Computed properties of HfZrNb2Se6Te2 (Pm)

This crystal was derived from HfTaSe3Te (Pm; itself made from HfSe2 by substitution) by replacing Ta by Nb, then replacing 50% of the Hf by Zr in an ordered pattern.

How was it computed?
We optimised the atoms and lattice with plane-wave r2SCAN+rVV10 in our DFT code, keeping the symmetry. We then ran the hybrid HSE06 (our DFT code) on the result. For comparison we relaxed it with rVV10 (our DFT code) and BEEF-vdW (VASP).

Computing times, on virtual CPUs of a shared AMD EPYC server
Method | k-points | One run
r2SCAN+rVV10 (our DFT code) | 5×8×3 | 2.6 min on 2 CPUs
rVV10 (our DFT code) | 5×8×3 | 2.7 min on 1 CPU
BEEF-vdW (VASP) | 5×8×3 | not given
revTPSS (VASP) | 5×8×3 | not given
HSE06 (our DFT code) | 5×8×3 | 6.2 min on 8 CPUs
One run is the wall time to compute the 12-atom cell from scratch, at fixed geometry with those k-points, plus any analysis of its bands, orbitals and charges, which differs between methods.

HSE06 tends to make a metal's bands too wide and its moments too large, so a GGA is often nearer to measurement. BEEF-vdW is a GGA with nonlocal correlation for dispersion forces, fitted with surface chemistry in mind. The density of states is a broadened average over interpolated bands, and can be 20% or more from the value at the Fermi level itself.

Where are the atoms?
The crystal is monoclinic (Pm). Its primitive cell in POSCAR format:
HfZrNb2Se6Te2
1.0
6.3592 0 0.0053
0 3.6638 0
0.0109 0 12.7562
Se Te Zr Hf Nb
6 2 1 1 2
Direct
0.1607 0.5 0.3655
0.3245 0 0.132
0.1592 0.5 0.8808
0.6732 0 0.363
0.8407 0.5 0.1301
0.6744 0 0.8792
0.3312 0 0.6342
0.8346 0.5 0.6332
0.4996 0.5 0.0058
0.5006 0.5 0.4825
0.9996 0 0.0054
0.0018 0 0.4883

What is known of its stability?
At 0 K, rVV10 finds no imaginary vibration at the zone centre.

What does the calculation predict?
Property | r2SCAN+rVV10 | HSE06 | rVV10 | BEEF-vdW
Formation energy (eV/atom) | −1.094 | n/a | −0.887 | −0.911
Volume per atom (Å³) | 24.77 | n/a | 25.39 | 26.26
Bulk modulus (GPa) | 37 | n/a | 38 | n/a
Density of states within 0.4 eV of E_F (states/eV per atom) | 0.48 | 0.40 | 0.53 | 0.52
Shear modulus (GPa) | 26 | n/a | 24 | n/a

It has no band gap in r2SCAN+rVV10. It has none in HSE06 either.